Cu2NbAs2 (P-3m1)

This crystal was modelled from Cu2HfAs2 (P-3m1) by replacing Hf by Nb.

Method
Our DFT code relaxed the cell in r2SCAN, with our DFT code's soft PAW datasets, plane waves to 500 eV, Gaussian smearing of 0.1 eV. A copy was also relaxed with the hybrid HSE06 (our DFT code), PBEsol (our DFT code) and the machine-learned potential MACE-MPA-0.

Computing times, on virtual CPUs of a shared AMD EPYC server
Method | k-points | One run
r2SCAN (our DFT code) | 10×10×6 | 33 s on 1 CPU
r2SCAN (VASP) | 10×10×6 | not given
PBEsol (our DFT code) | 10×10×6 | 23 s on 1 CPU
r2SCAN+D3(BJ)+SOC (our DFT code) | 10×10×6 | 54 s on 1 CPU
HSE06 (our DFT code) | 8×8×5 | 27 s on 4 CPUs
HSE12s (our DFT code) | 8×8×5 | 31 s on 4 CPUs
MACE-MPA-0 | n/a | under 1 s on 1 CPU
PBEsol+DMFT (w2dynamics) | 14×14×8 | not given
One run is the wall time to compute the 5-atom cell from scratch, at fixed geometry with those k-points, plus any analysis of its bands, orbitals and charges, which differs between methods. DMFT's k-points and times are for primitive cells, which can have fewer atoms, and one run covers its bands and all the iterations of its loop.

A machine-learned potential finds that this structure, once disturbed, distorts and gains at least 91 meV per atom. HSE06 tends to make a metal's bands too wide and its moments too large, so a GGA is often nearer to measurement. The density of states is a broadened average over interpolated bands, and can be 20% or more from the value at the Fermi level itself.

Structure
The crystal is trigonal (P-3m1). Its primitive cell in POSCAR format:
Cu2NbAs2
1.0
3.813 0 0
-1.9065 3.3022 0
0 0 6.4547
Cu As Nb
2 2 1
Direct
0.3333 0.6667 0.3789
0.6667 0.3333 0.6211
0.3333 0.6667 0.7602
0.6667 0.3333 0.2398
0 0 0

Stability
At 0 K, r2SCAN finds no imaginary vibration at the zone centre, though MACE-MPA-0 finds almost no stiffness against one strain.

Properties
Property | Method and value
Formation energy (eV/atom) | r2SCAN gives −0.159, HSE06 gives −0.180, PBEsol gives −0.103, MACE-MPA-0 gives −0.116
Volume per atom (Å³) | r2SCAN gives 16.25, HSE06 gives 16.27, PBEsol gives 15.88, MACE-MPA-0 gives 16.40
Bulk modulus (GPa) | HSE06 gives 128, PBEsol gives 138
Density of states at E_F (states/eV per atom) | r2SCAN gives 0.62, HSE06 gives 0.53, PBEsol gives 0.64
Shear modulus (GPa) | HSE06 gives 43, PBEsol gives 38
Debye temperature from elasticity (K) | HSE06 gives 314, PBEsol gives 296

It has no band gap in r2SCAN, and the states at the Fermi level are mainly Nb d. It has none in HSE06 or HSE12s either. Dynamical mean-field theory (PBEsol+DMFT in w2dynamics; U = 3 eV and J = 0.48 eV on Nb d; a static U of 2 eV on As p) describes the paramagnet at 600 K. Such results depend on U and J, and some true Mott insulators stay metals. The paramagnet is a Fermi liquid. It has a mass enhancement of 1.2 and no large unscreened d moment.